Relaxed structures: Cr2F5

In Cr2F5, one Cr atom in 8 (6-fold site) was replaced by V, Mn or Mo. All runs used one cell of 28 atoms, in which the atoms and the lattice relaxed.

Cr2F5 (C2/c), spin-polarized, relaxed in LDA (Quantum ESPRESSO):
{"group": "C2/c", "cell": {"a": 7.6, "b": 7.234, "c": 6.982, "beta": 120.76}, "sites": [["Cr", "4c", 0.25, 0.25, 0], ["Cr", "4d", 0.25, 0.25, 0.5], ["F", "4e", 0, 0.3285, 0.75], ["F", "8f", 0.1293, 0.2813, 0.1802], ["F", "8f", 0.1667, 0.0018, 0.9534]]}

V substituting for Cr (6-fold site) in Cr2F5 (C2/c), 1 in 8, spin-polarized, relaxed in LDA (Quantum ESPRESSO):
28
Lattice="-0.2574 -3.6115 -6.0176 -0.2613 3.6255 -6.0259 7.6043 -0.0041 -0.0055" pbc="T T T"
F 5.662 0 -11.775
F 6.73 -0.002 -9.316
Cr 7.202 -1.799 -9.035
Cr 3.427 1.814 -9.039
Cr 7.198 1.816 -9.029
F 3.899 0.017 -8.758
F 5.646 -2.032 -7.945
F 1.875 1.588 -7.941
F 0.6 -1.218 -7.538
F 4.442 2.382 -7.534
F 3.181 -2.025 -7.136
F 7.004 1.582 -7.109
F 4.966 0.014 -6.299
V 1.643 -1.803 -6.021
Cr 5.445 -1.805 -6.024
Cr 1.641 1.815 -6.025
Cr 5.443 1.813 -6.028
F 2.089 0.002 -5.732
F 0.104 -1.582 -4.907
F 3.882 2.045 -4.947
F 2.685 -2.388 -4.504
F 6.444 1.244 -4.522
F 5.244 -1.579 -4.103
F 1.407 2.043 -4.11
F 3.217 -0.013 -3.3
Cr 3.688 1.81 -3.027
F 0.326 0.018 -2.725
F 1.453 0.003 -0.292

Mn substituting for Cr (6-fold site) in Cr2F5 (C2/c), 1 in 8, spin-polarized, relaxed in LDA (Quantum ESPRESSO):
28
Lattice="-0.0512 -3.6721 -6.0519 -0.0449 3.6209 -6.0233 7.5151 0.0078 -0.2638" pbc="T T T"
F 5.16 -0.03 -11.927
F 4.179 -0.038 -9.368
Cr 3.639 -1.851 -9.117
F 6.949 -0.028 -9.14
Cr 3.74 1.777 -9.126
F 1.474 -1.583 -8.13
F 5.347 2.072 -8.139
F 6.458 -2.387 -7.824
F 2.917 1.22 -7.526
F 3.901 -1.675 -7.164
F 0.298 1.926 -7.221
F 5.968 -0.035 -6.581
Cr 5.587 -1.843 -6.243
Cr 5.59 1.803 -6.228
Mn 1.829 -1.847 -6.111
Cr 1.832 1.8 -6.096
F 1.459 0.004 -5.777
F 7.272 -2.011 -5.321
F 3.366 1.673 -4.972
F 4.715 -1.299 -4.662
F 0.748 2.379 -4.667
F 5.833 1.535 -4.318
F 2.184 -2.111 -4.091
F 0.396 0.015 -3.329
Cr 7.439 1.83 -3.33
Cr 0.019 -1.843 -3.104
F 3.313 -0.037 -2.841
F 2.25 -0.026 -0.393

Mo substituting for Cr (6-fold site) in Cr2F5 (C2/c), 1 in 8, spin-polarized, relaxed in LDA (Quantum ESPRESSO):
28
Lattice="-0.2005 -3.6631 -6.0623 -0.3662 3.603 -6.0181 7.7245 -0.1741 0.0196" pbc="T T T"
F 5.754 -0.188 -11.926
F 7.031 -0.175 -9.489
Cr 7.319 -1.984 -9.071
Cr 3.417 1.633 -9.02
F 3.706 -0.176 -8.602
F 5.745 -2.015 -7.973
F 1.821 1.669 -7.954
F 0.64 -1.22 -7.61
F 4.477 2.183 -7.548
F 3.251 -2.402 -7.217
F 7 1.28 -7.098
F 4.983 -0.163 -6.165
Cr 5.551 -1.977 -6.037
Mo 1.689 -1.89 -6.046
Cr 1.606 1.743 -6.024
Cr 5.469 1.656 -6.014
F 2.328 -0.016 -5.906
F 0.127 -1.378 -4.876
F 3.937 2.032 -4.931
F 2.738 -2.561 -4.482
F 6.461 1.129 -4.481
F 5.358 -1.939 -4.1
F 1.391 1.817 -4.095
F 3.461 -0.176 -3.469
Cr 7.572 -1.949 -2.967
Cr 3.731 1.658 -3.043
F 0.118 0.059 -2.561
F 1.251 -0.102 -0.124
